Crystal record: NaAgN2O6 (R-3)

NaAgN2O6 was derived from NaNO3 (R-3c) by replacing 50% of the Na by Ag in an ordered pattern.

VASP relaxed the cell in HSE06, with PBE PAW potentials (N, O, Na_pv, Ag), a 520 eV cutoff, Gaussian smearing of 0.02 eV, 25% exact exchange screened at 0.2 1/Å, and energies, forces and stresses corrected to twice the k-points along each axis by r2SCAN's change. A copy was also relaxed with r2SCAN (VASP) and the machine-learned potential MACE-MPA-0.

Computing times, on virtual CPUs of a shared Intel Xeon server
Method | k-points | One run
HSE06 (VASP) | 4×4×4 | 12 min on 16 CPUs
r2SCAN (VASP) | 6×6×6 | 5.2 min on 1 CPU
mBJ (VASP) | 6×6×6 | 6 min on 1 CPU
LMBJ (VASP) | 6×6×6 | 6.6 min on 1 CPU
DD-r2SCANH (VASP) | 3×3×3 | 4.2 min on 4 CPUs
HSE06+BSE (VASP) | 6×6×6 | 18 min on 16 CPUs
MACE-MPA-0 | n/a | under 1 s on 1 CPU
One run is the wall time to compute the 10-atom cell from scratch, at fixed geometry with those k-points, plus any analysis of its bands, orbitals and charges, which differs between methods. One run of DD-r2SCANH (VASP) leaves out the run for its permittivity. Semilocal runs correct the energies, forces and stresses of HSE06 (VASP) for a coarse k-mesh, and a single run's time leaves them out. The time of a method with +BSE in its name includes its semilocal bands and screening, but not the run whose gap it borrows.

Property | Method and value
Band gap (eV) | HSE06 gives 3.97, r2SCAN gives 2.31
Formation energy (eV/atom) | HSE06 gives −0.617, r2SCAN gives −0.662, MACE-MPA-0 gives −0.786
Volume per atom (Å³) | HSE06 gives 13.20, r2SCAN gives 12.45, MACE-MPA-0 gives 13.70
Bulk modulus (GPa) | MACE-MPA-0 gives 27

In HSE06 the gap is indirect; the valence edge is mainly O p and Ag d; the conduction edge is mainly N p and O p. The hybrid DD-r2SCANH in the program VASP disagrees on the band gap, giving 6.07 eV. Excitons were added by the Bethe-Salpeter equation (HSE06+BSE, in VASP), on r2SCAN bands moved rigidly to the gap of HSE06. In tests, such excitons' binding energies lay 10 to 90% above those of published calculations. The ions are held still. In a polar crystal their screening weakens the real binding, at times severalfold if it is well under 1 eV. HSE06's gap is often 1 to 3 eV too narrow in a wide-gap crystal, and about 1 eV in a thin film, which puts the excitons too low by as much, and an index up to 15% too high. In HSE06+BSE, the lowest direct exciton's binding energy is 2.91 eV and the lowest bright exciton's energy is 2.83 eV. The binding energy counts from the smallest direct gap, and that exciton is dark or weak.

At 0 K, PBEsol in the program VASP finds no imaginary vibration at the zone centre, though local-orbital PBEsol+D3(BJ) in the program SIESTA finds it unstable, with imaginary vibration at the zone centre (down to 38i cm⁻¹).

The crystal is trigonal (R-3). Its primitive cell in extended XYZ format, in Å:
10
Lattice="2.5842 4.4759 0 -2.5842 4.4759 0 0 -2.9839 5.7053" pbc="T T T"
N 0 5.968 1.392
N 0 0 4.313
O 1.248 5.905 1.393
O -1.248 0.063 4.313
O -0.569 7.08 1.393
O 0.569 -1.112 4.313
O -0.679 4.919 1.393
O 0.679 1.049 4.313
Ag 0 2.984 2.853
Na 0 0 0